Computed properties of HfZrV2N4 (Cmmm)

This crystal was modelled from HfZrTi2N4 (Cmmm; itself made from HfN by substitution) by replacing Ti by V.

The geometry is from PBEsol (420 eV cutoff) under symmetry constraints. Values from the machine-learned potential PET-OMat-S follow a separate relaxation.

Computing times, on virtual CPUs of a shared Intel Xeon (Granite Rapids) server
Method | k-points | One run
PBEsol | 8×8×13 | 3.6 min on 2 CPUs
PET-OMat-S | n/a | under 1 s on 1 CPU
One run is the wall time to compute the 8-atom cell from scratch, at fixed geometry with those k-points, plus any analysis of its bands, orbitals and charges, which differs between methods.

A machine-learned potential finds that this structure, once disturbed, distorts and gains at least 7 meV per atom. The density of states is a broadened average over interpolated bands, and can be 20% or more from the value at the Fermi level itself. Bulk HfZrV2N4 was computed with parallel spins. At its relaxed geometry under PBEsol, the lower of two antiparallel starts ends about 100 meV per magnetic atom lower, so the moment, gap and stability given are not the ground state's.

data_HfZrV2N4
_symmetry_space_group_name_H-M 'Cmmm'
_symmetry_Int_Tables_number 65
_cell_length_a 6.156
_cell_length_b 8.701
_cell_length_c 3.071
_cell_angle_alpha 90
_cell_angle_beta 90
_cell_angle_gamma 90
loop_
_atom_site_label
_atom_site_fract_x
_atom_site_fract_y
_atom_site_fract_z
N1 0 0.2516 0
N2 0.2535 0 0.5
V1 0.25 0.25 0.5
Zr1 0 0 0
Hf1 0 0.5 0

At 0 K, PET-OMat-S finds it unstable, with imaginary vibration at the zone centre (down to 121i cm⁻¹).

Property | PBEsol | PET-OMat-S
Formation energy (eV/atom) | −1.413 | −1.350
Spin moment per atom (μB) | 0.23 | n/a
Volume per atom (Å³) | 10.28 | 10.64
Bulk modulus (GPa) | n/a | 240
Density of states at E_F (states/eV per atom) | 0.73 | n/a

It has no band gap in PBEsol, and the states at the Fermi level are mainly V d.